Relaxed structures: Pd2In3

A uniaxial stress strained Pd2In3 along [11-20]. Positive strain is tensile. The atoms and the rest of the lattice relaxed, so that the only stress is the imposed one.

Pd2In3 (P-3m1), -2% uniaxial strain along [11-20], relaxed in r2SCAN (our DFT code) (doubtful: the k-mesh, or the interpolation on it, may be too coarse):
{"group": "C2/m", "cell": {"a": 7.949, "b": 4.457, "c": 5.6, "beta": 90.08}, "sites": [["In", "2a", 0, 0, 0], ["In", "4i", 0.164, 0.5, 0.3555], ["Pd", "4i", 0.1681, 0.5, 0.8488]]}

Pd2In3 (P-3m1), -2% uniaxial strain along [11-20], relaxed in PBEsol (our DFT code) (doubtful: the k-mesh, or the interpolation on it, may be too coarse):
{"group": "C2/m", "cell": {"a": 7.907, "b": 4.432, "c": 5.562, "beta": 90.1}, "sites": [["In", "2a", 0, 0, 0], ["In", "4i", 0.1638, 0.5, 0.3563], ["Pd", "4i", 0.1683, 0.5, 0.8505]]}

Pd2In3 (P-3m1), -2% uniaxial strain along [11-20], relaxed in HISS (our DFT code) (doubtful: differences from other cells or methods may come from unequal k-meshes, smearings or other settings):
{"group": "C2/m", "cell": {"a": 7.975, "b": 4.476, "c": 5.5, "beta": 90.03}, "sites": [["In", "2a", 0, 0, 0], ["In", "4i", 0.1645, 0.5, 0.3544], ["Pd", "4i", 0.1675, 0.5, 0.8506]]}

Pd2In3 (P-3m1), -2% uniaxial strain along [11-20], relaxed in HSE06 (our DFT code) (doubtful: differences from other cells or methods may come from unequal k-meshes, smearings or other settings):
{"group": "C2/m", "cell": {"a": 8.011, "b": 4.495, "c": 5.515, "beta": 90.01}, "sites": [["In", "2a", 0, 0, 0], ["In", "4i", 0.1645, 0.5, 0.6454], ["Pd", "4i", 0.1677, 0.5, 0.1492]]}

Pd2In3 (P-3m1), -1% uniaxial strain along [11-20], relaxed in r2SCAN (our DFT code) (doubtful: the k-mesh, or the interpolation on it, may be too coarse):
{"group": "C2/m", "cell": {"a": 7.912, "b": 4.503, "c": 5.587, "beta": 90.03}, "sites": [["In", "2a", 0, 0, 0], ["In", "4i", 0.1654, 0.5, 0.3555], ["Pd", "4i", 0.1673, 0.5, 0.8493]]}

Pd2In3 (P-3m1), -1% uniaxial strain along [11-20], relaxed in PBEsol (our DFT code) (doubtful: the k-mesh, or the interpolation on it, may be too coarse):
{"group": "C2/m", "cell": {"a": 7.869, "b": 4.478, "c": 5.549, "beta": 90.04}, "sites": [["In", "2a", 0, 0, 0], ["In", "4i", 0.1653, 0.5, 0.3563], ["Pd", "4i", 0.1674, 0.5, 0.851]]}

Pd2In3 (P-3m1), -1% uniaxial strain along [11-20], relaxed in HISS (our DFT code) (doubtful: differences from other cells or methods may come from unequal k-meshes, smearings or other settings):
{"group": "C2/m", "cell": {"a": 7.943, "b": 4.521, "c": 5.487, "beta": 90.03}, "sites": [["In", "2a", 0, 0, 0], ["In", "4i", 0.1656, 0.5, 0.6458], ["Pd", "4i", 0.1671, 0.5, 0.149]]}

Pd2In3 (P-3m1), -1% uniaxial strain along [11-20], relaxed in HSE06 (our DFT code) (doubtful: differences from other cells or methods may come from unequal k-meshes, smearings or other settings):
{"group": "C2/m", "cell": {"a": 7.978, "b": 4.541, "c": 5.501, "beta": 90.05}, "sites": [["In", "2a", 0, 0, 0], ["In", "4i", 0.1656, 0.5, 0.6456], ["Pd", "4i", 0.1672, 0.5, 0.1486]]}

Pd2In3 (P-3m1), +1% uniaxial strain along [11-20], relaxed in r2SCAN (our DFT code) (doubtful: the k-mesh, or the interpolation on it, may be too coarse):
{"group": "C2/m", "cell": {"a": 7.847, "b": 4.594, "c": 5.559, "beta": 90.03}, "sites": [["In", "2a", 0, 0, 0], ["In", "4i", 0.1679, 0.5, 0.6447], ["Pd", "4i", 0.1661, 0.5, 0.1499]]}

Pd2In3 (P-3m1), +1% uniaxial strain along [11-20], relaxed in PBEsol (our DFT code) (doubtful: the k-mesh, or the interpolation on it, may be too coarse):
{"group": "C2/m", "cell": {"a": 7.804, "b": 4.568, "c": 5.521, "beta": 90.03}, "sites": [["In", "2a", 0, 0, 0], ["In", "4i", 0.1679, 0.5, 0.6439], ["Pd", "4i", 0.166, 0.5, 0.1481]]}

Pd2In3 (P-3m1), +1% uniaxial strain along [11-20], relaxed in HISS (our DFT code) (doubtful: differences from other cells or methods may come from unequal k-meshes, smearings or other settings):
{"group": "C2/m", "cell": {"a": 7.88, "b": 4.613, "c": 5.466, "beta": 90.08}, "sites": [["In", "2a", 0, 0, 0], ["In", "4i", 0.1677, 0.5, 0.354], ["Pd", "4i", 0.1662, 0.5, 0.8517]]}

Pd2In3 (P-3m1), +1% uniaxial strain along [11-20], relaxed in HSE06 (our DFT code) (doubtful: differences from other cells or methods may come from unequal k-meshes, smearings or other settings):
{"group": "C2/m", "cell": {"a": 7.912, "b": 4.633, "c": 5.482, "beta": 90.06}, "sites": [["In", "2a", 0, 0, 0], ["In", "4i", 0.1677, 0.5, 0.3543], ["Pd", "4i", 0.1662, 0.5, 0.8521]]}

Pd2In3 (P-3m1), +2% uniaxial strain along [11-20], relaxed in r2SCAN (our DFT code) (doubtful: the k-mesh, or the interpolation on it, may be too coarse):
{"group": "C2/m", "cell": {"a": 7.824, "b": 4.639, "c": 5.542, "beta": 90.04}, "sites": [["In", "2a", 0, 0, 0], ["In", "4i", 0.1689, 0.5, 0.6449], ["Pd", "4i", 0.1656, 0.5, 0.1495]]}

Pd2In3 (P-3m1), +2% uniaxial strain along [11-20], relaxed in PBEsol (our DFT code) (doubtful: the k-mesh, or the interpolation on it, may be too coarse):
{"group": "C2/m", "cell": {"a": 7.779, "b": 4.613, "c": 5.504, "beta": 90.05}, "sites": [["In", "2a", 0, 0, 0], ["In", "4i", 0.169, 0.5, 0.6441], ["Pd", "4i", 0.1654, 0.5, 0.1477]]}

Pd2In3 (P-3m1), +2% uniaxial strain along [11-20], relaxed in LDA (VASP) (doubtful: the k-mesh, or the interpolation on it, may be too coarse):
{"group": "C2/m", "cell": {"a": 7.706, "b": 4.57, "c": 5.46, "beta": 90.08}, "sites": [["In", "2a", 0, 0, 0], ["In", "4i", 0.1691, 0.5, 0.644], ["Pd", "4i", 0.1654, 0.5, 0.1482]]}

Pd2In3 (P-3m1), +2% uniaxial strain along [11-20], relaxed in HISS (our DFT code) (doubtful: differences from other cells or methods may come from unequal k-meshes, smearings or other settings):
{"group": "C2/m", "cell": {"a": 7.852, "b": 4.658, "c": 5.458, "beta": 90.1}, "sites": [["In", "2a", 0, 0, 0], ["In", "4i", 0.1686, 0.5, 0.3539], ["Pd", "4i", 0.1659, 0.5, 0.852]]}

Pd2In3 (P-3m1), +2% uniaxial strain along [11-20], relaxed in HSE06 (our DFT code) (doubtful: differences from other cells or methods may come from unequal k-meshes, smearings or other settings):
{"group": "C2/m", "cell": {"a": 7.883, "b": 4.678, "c": 5.474, "beta": 90.08}, "sites": [["In", "2a", 0, 0, 0], ["In", "4i", 0.1686, 0.5, 0.3542], ["Pd", "4i", 0.1658, 0.5, 0.8524]]}

Pd2In3 (P-3m1), +2% uniaxial strain along [11-20], other dimensions held, relaxed in r2SCAN (our DFT code) (doubtful: the k-mesh, or the interpolation on it, may be too coarse):
{"group": "C2/m", "cell": {"a": 7.878, "b": 4.639, "c": 5.574, "beta": 90.0}, "sites": [["In", "2a", 0, 0, 0], ["In", "4i", 0.1683, 0.5, 0.355], ["Pd", "4i", 0.1658, 0.5, 0.8507]]}

Pd2In3 (P-3m1), +2% uniaxial strain along [11-20], other dimensions held, relaxed in PBEsol (our DFT code) (doubtful: the k-mesh, or the interpolation on it, may be too coarse):
{"group": "C2/m", "cell": {"a": 7.834, "b": 4.613, "c": 5.536, "beta": 90.0}, "sites": [["In", "2a", 0, 0, 0], ["In", "4i", 0.1684, 0.5, 0.3559], ["Pd", "4i", 0.1657, 0.5, 0.8526]]}

Pd2In3 (P-3m1), +2% uniaxial strain along [11-20], other dimensions held, relaxed in HISS (our DFT code) (doubtful: differences from other cells or methods may come from unequal k-meshes, smearings or other settings):
{"group": "C2/m", "cell": {"a": 7.91, "b": 4.658, "c": 5.474, "beta": 90.0}, "sites": [["In", "2a", 0, 0, 0], ["In", "4i", 0.1679, 0.5, 0.3537], ["Pd", "4i", 0.1663, 0.5, 0.8522]]}

Pd2In3 (P-3m1), +2% uniaxial strain along [11-20], other dimensions held, relaxed in HSE06 (our DFT code) (doubtful: differences from other cells or methods may come from unequal k-meshes, smearings or other settings):
{"group": "C2/m", "cell": {"a": 7.944, "b": 4.678, "c": 5.491, "beta": 90.0}, "sites": [["In", "2a", 0, 0, 0], ["In", "4i", 0.1679, 0.5, 0.354], ["Pd", "4i", 0.1662, 0.5, 0.8526]]}
